Relaxed structures: TiRhCu2

Films of TiRhCu2 with (100) faces were cut to different thicknesses. Each has the bulk's composition, and bare surfaces. Indices refer to the conventional cell of the ordered crystal (I4/mmm). On the tetragonal axes of the simpler crystal in which Ti and Rh aren't told apart, (100) is of the type {110}. The in-plane lattice was held at the bulk's, and all atoms relaxed.

TiRhCu2 (I4/mmm), relaxed in PBEsol (GPAW):
{"group": "I4/mmm", "cell": {"a": 3.574, "c": 8.07}, "sites": [["Cu", "4d", 0, 0.5, 0.25], ["Rh", "2b", 0, 0, 0.5], ["Ti", "2a", 0, 0, 0]]}

TiRhCu2 (I4/mmm), relaxed in WC (SIESTA):
{"group": "I4/mmm", "cell": {"a": 3.566, "c": 8.09}, "sites": [["Cu", "4d", 0, 0.5, 0.25], ["Rh", "2b", 0, 0, 0.5], ["Ti", "2a", 0, 0, 0]]}

The (100) surface of TiRhCu2 (I4/mmm), 3.6 Å film, relaxed in r2SCAN (VASP):
8
Lattice="3.5751 0 0 0 8.1484 0 0 0 14.7799" pbc="T T F"
Cu 0 1.981 6.548
Cu 0 6.167 6.548
Rh 1.788 0 6.644
Ti 1.788 4.074 6.595
Rh 0 4.074 8.136
Ti 0 0 8.185
Cu 1.788 2.093 8.232
Cu 1.788 6.056 8.232

The (100) surface of TiRhCu2 (I4/mmm), 3.6 Å film, relaxed in PBEsol (GPAW):
8
Lattice="3.5732 0 0 0 8.0726 0 0 0 14.7799" pbc="T T F"
Cu 0 1.961 6.543
Cu 0 6.111 6.543
Rh 1.787 0 6.639
Ti 1.787 4.036 6.59
Rh 0 4.036 8.141
Ti 0 0 8.19
Cu 1.787 2.075 8.237
Cu 1.787 5.998 8.237

The (100) surface of TiRhCu2 (I4/mmm), 3.6 Å film, relaxed in WC (SIESTA):
8
Lattice="3.5635 0 0 0 8.1016 0 0 0 14.7799" pbc="T T F"
Cu 0 1.967 6.54
Cu 0 6.135 6.54
Rh 1.782 0 6.646
Ti 1.782 4.051 6.583
Rh 0 4.051 8.134
Ti 0 0 8.197
Cu 1.782 2.084 8.239
Cu 1.782 6.018 8.239

The (100) surface of TiRhCu2 (I4/mmm), 5.3 Å film, relaxed in r2SCAN (VASP):
12
Lattice="3.5751 0 0 0 8.1484 0 0 0 16.5598" pbc="T T F"
Rh 1.788 0 6.512
Cu 0 2.015 6.558
Ti 1.788 4.074 6.599
Cu 0 6.133 6.558
Ti 0 0 8.28
Cu 1.788 2.028 8.28
Rh 0 4.074 8.28
Cu 1.788 6.12 8.28
Rh 1.788 0 10.048
Cu 0 2.015 10.002
Ti 1.788 4.074 9.961
Cu 0 6.133 10.002

The (100) surface of TiRhCu2 (I4/mmm), 5.3 Å film, relaxed in PBEsol (GPAW):
12
Lattice="3.5732 0 0 0 8.0726 0 0 0 16.5598" pbc="T T F"
Rh 1.787 0 6.511
Cu 0 1.996 6.553
Ti 1.787 4.036 6.592
Cu 0 6.077 6.553
Ti 0 0 8.28
Cu 1.787 2.013 8.28
Rh 0 4.036 8.28
Cu 1.787 6.06 8.28
Rh 1.787 0 10.049
Cu 0 1.996 10.007
Ti 1.787 4.036 9.967
Cu 0 6.077 10.007

The (100) surface of TiRhCu2 (I4/mmm), 5.3 Å film, relaxed in WC (SIESTA):
12
Lattice="3.5635 0 0 0 8.1016 0 0 0 16.5598" pbc="T T F"
Rh 1.782 0 6.508
Cu 0 2.002 6.561
Ti 1.782 4.051 6.585
Cu 0 6.099 6.561
Ti 0 0 8.28
Cu 1.782 2.02 8.28
Rh 0 4.051 8.28
Cu 1.782 6.081 8.28
Cu 0 2.002 9.998
Ti 1.782 4.051 9.974
Cu 0 6.099 9.998
Rh 1.782 0 10.052

The (100) surface of TiRhCu2 (I4/mmm), 7.1 Å film, relaxed in r2SCAN (VASP):
16
Lattice="3.5751 0 0 0 8.1484 0 0 0 18.3396" pbc="T T F"
Rh 1.788 0 6.543
Cu 0 2.02 6.532
Cu 0 6.129 6.532
Ti 1.788 4.074 6.608
Ti 0 0 8.168
Rh 0 4.074 8.198
Cu 1.788 2.041 8.3
Cu 1.788 6.107 8.3
Cu 0 2.033 10.04
Cu 0 6.116 10.04
Rh 1.788 0 10.141
Ti 1.788 4.074 10.172
Ti 0 0 11.732
Cu 1.788 2.054 11.807
Rh 0 4.074 11.796
Cu 1.788 6.094 11.807

The (100) surface of TiRhCu2 (I4/mmm), 7.1 Å film, relaxed in PBEsol (GPAW):
16
Lattice="3.5732 0 0 0 8.0726 0 0 0 18.3396" pbc="T T F"
Rh 1.787 0 6.54
Cu 0 1.996 6.529
Cu 0 6.077 6.529
Ti 1.787 4.036 6.597
Ti 0 0 8.175
Rh 0 4.036 8.198
Cu 1.787 2.024 8.3
Cu 1.787 6.049 8.3
Cu 0 2.012 10.04
Cu 0 6.06 10.04
Rh 1.787 0 10.142
Ti 1.787 4.036 10.165
Ti 0 0 11.743
Cu 1.787 2.041 11.81
Rh 0 4.036 11.799
Cu 1.787 6.032 11.81

The (100) surface of TiRhCu2 (I4/mmm), 7.1 Å film, relaxed in WC (SIESTA):
16
Lattice="3.5635 0 0 0 8.1016 0 0 0 18.3396" pbc="T T F"
Rh 1.782 0 6.539
Cu 0 2.004 6.547
Cu 0 6.098 6.547
Ti 1.782 4.051 6.598
Ti 0 0 8.172
Rh 0 4.051 8.198
Cu 1.782 2.03 8.307
Cu 1.782 6.071 8.307
Cu 0 2.021 10.032
Cu 0 6.081 10.032
Rh 1.782 0 10.142
Ti 1.782 4.051 10.167
Ti 0 0 11.742
Cu 1.782 2.047 11.793
Rh 0 4.051 11.801
Cu 1.782 6.055 11.793
